Relaxed structures: IrRu2NiGe2

Films of IrRu2NiGe2 with (001) faces were cut to different thicknesses. Each has the bulk's composition, and bare surfaces. The in-plane lattice was held at the bulk's, and all atoms relaxed.

The (001) surface of IrRu2NiGe2 (P-4m2), 6.2 Å film, relaxed in PBE (GPAW):
6
Lattice="3.6998 0 0 0 3.6998 0 0 0 17.2229" pbc="T T F"
Ge 0 1.85 6.627
Ru 1.85 0 6.722
Ni 0 0 8.611
Ir 1.85 1.85 8.611
Ru 0 1.85 10.501
Ge 1.85 0 10.596

The (001) surface of IrRu2NiGe2 (P-4m2), 12.5 Å film, relaxed in PBE (GPAW):
12
Lattice="3.6998 0 0 0 3.6998 0 0 0 23.4596" pbc="T T F"
Ru 1.85 0 6.688
Ge 0 1.85 6.687
Ni 0 0 8.61
Ir 1.85 1.85 8.605
Ge 1.85 0 10.351
Ru 0 1.85 10.695
Ru 1.85 0 12.765
Ge 0 1.85 13.108
Ni 0 0 14.85
Ir 1.85 1.85 14.855
Ge 1.85 0 16.773
Ru 0 1.85 16.772

The (001) surface of IrRu2NiGe2 (P-4m2), 18.7 Å film, relaxed in PBE (GPAW):
18
Lattice="3.6998 0 0 0 3.6998 0 0 0 29.6963" pbc="T T F"
Ru 1.85 0 6.689
Ge 0 1.85 6.688
Ni 0 0 8.615
Ir 1.85 1.85 8.604
Ge 1.85 0 10.346
Ru 0 1.85 10.705
Ru 1.85 0 12.744
Ge 0 1.85 13.134
Ni 0 0 14.848
Ir 1.85 1.85 14.848
Ge 1.85 0 16.563
Ru 0 1.85 16.952
Ru 1.85 0 18.992
Ge 0 1.85 19.35
Ni 0 0 21.081
Ir 1.85 1.85 21.092
Ge 1.85 0 23.009
Ru 0 1.85 23.007
